Relaxed structures: Ge2Si

One point defect at a time was put into Ge2Si: Si vacancy (next to 4 Ge); Ge vacancy (site 8 of 8); O interstitial. The perfect cell has 36 atoms. Its lattice was held, and the atoms relaxed.

Ge2Si (P3m1), relaxed in PBE (GPAW):
{"group": "P3m1", "cell": {"a": 3.987, "c": 19.747}, "sites": [["Ge", "1b", "1/3", "2/3", 0.1896], ["Ge", "1b", "1/3", "2/3", 0.3165], ["Ge", "1b", "1/3", "2/3", 0.525], ["Ge", "1b", "1/3", "2/3", 0.8485], ["Ge", "1b", "1/3", "2/3", 0.9752], ["Ge", "1c", "2/3", "1/3", 0.0191], ["Ge", "1c", "2/3", "1/3", 0.1457], ["Ge", "1c", "2/3", "1/3", 0.4806], ["Si", "1b", "1/3", "2/3", 0.6486], ["Si", "1c", "2/3", "1/3", 0.3571], ["Si", "1c", "2/3", "1/3", 0.6866], ["Si", "1c", "2/3", "1/3", 0.8075]]}

A neutral Si vacancy (next to 4 Ge) in Ge2Si (P3m1), 36-atom cell, relaxed in PBE (GPAW):
{"group": "P31m", "cell": {"a": 6.906, "c": 19.747}, "sites": [["Ge", "1a", 0, 0, 0.544], ["Ge", "1a", 0, 0, 0.8544], ["Ge", "1a", 0, 0, 0.981], ["Ge", "2b", "1/3", "2/3", 0.5204], ["Ge", "2b", "1/3", "2/3", 0.8489], ["Ge", "2b", "1/3", "2/3", 0.9772], ["Ge", "3c", 0, 0.3032, 0.6757], ["Ge", "3c", 0, 0.3202, 0.4793], ["Ge", "3c", 0, 0.3277, 0.8041], ["Ge", "3c", 0, 0.3349, 0.152], ["Ge", "3c", 0, 0.3357, 0.0241], ["Si", "1a", 0, 0, 0.1924], ["Si", "1a", 0, 0, 0.3138], ["Si", "2b", "1/3", "2/3", 0.1947], ["Si", "2b", "1/3", "2/3", 0.3168], ["Si", "2b", "1/3", "2/3", 0.6431], ["Si", "3c", 0, 0.3298, 0.3544]]}

A neutral Ge vacancy (site 8 of 8) in Ge2Si (P3m1), 36-atom cell, spin-polarized, relaxed in PBE (GPAW):
{"group": "P31m", "cell": {"a": 6.906, "c": 19.747}, "sites": [["Ge", "1a", 0, 0, 0.5189], ["Ge", "1a", 0, 0, 0.8757], ["Ge", "2b", "1/3", "2/3", 0.5212], ["Ge", "2b", "1/3", "2/3", 0.8568], ["Ge", "2b", "1/3", "2/3", 0.9836], ["Ge", "3c", 0, 0.274, 0.0176], ["Ge", "3c", 0, 0.3216, 0.8147], ["Ge", "3c", 0, 0.3266, 0.1464], ["Ge", "3c", 0, 0.3304, 0.6863], ["Ge", "3c", 0, 0.3352, 0.4743], ["Si", "1a", 0, 0, 0.1935], ["Si", "1a", 0, 0, 0.314], ["Si", "1a", 0, 0, 0.6431], ["Si", "2b", "1/3", "2/3", 0.1868], ["Si", "2b", "1/3", "2/3", 0.3094], ["Si", "2b", "1/3", "2/3", 0.6458], ["Si", "3c", 0, 0.3353, 0.3496]]}

A neutral O interstitial in Ge2Si (P3m1), 36-atom cell, relaxed in PBE (GPAW):
37
Lattice="5.9809 3.4531 0 5.9809 -3.4531 0 0 0 -19.7473" pbc="T T T"
Ge 3.999 -2.295 -19.217
Ge 7.956 -2.293 -19.205
Ge 5.98 1.13 -19.205
Ge 4 -2.295 -16.736
Ge 7.963 -2.293 -16.737
Ge 5.983 1.137 -16.737
Si 1.99 -1.146 -15.978
Si 3.99 2.297 -15.978
Si 5.985 -1.149 -15.907
Si 3.984 2.288 -13.619
Si 7.96 2.306 -13.619
Si 5.979 -1.152 -13.528
Si 9.922 1.124 -12.916
Si 2.026 1.133 -12.839
Si 5.981 1.188 -12.839
Ge 9.929 1.128 -10.514
Ge 2.127 1.14 -10.401
Ge 6.038 1.272 -10.401
Ge 6.01 -1.134 -9.988
Ge 2.074 -1.131 -9.44
Ge 10.026 -1.091 -9.44
O 5.601 -1.371 -8.233
Si 2.061 -1.132 -6.974
Si 10.019 -1.102 -6.974
Si 5.978 -1.153 -6.657
Ge 2.078 1.161 -6.149
Ge 6.032 1.219 -6.149
Ge 9.946 1.138 -6.012
Ge 2.011 1.128 -3.655
Ge 5.97 1.177 -3.655
Ge 9.907 1.116 -3.559
Ge 5.969 -1.158 -2.844
Ge 3.972 2.271 -2.741
Ge 7.94 2.304 -2.741
Ge 5.981 -1.151 -0.36
Ge 3.985 2.29 -0.278
Ge 7.963 2.306 -0.278
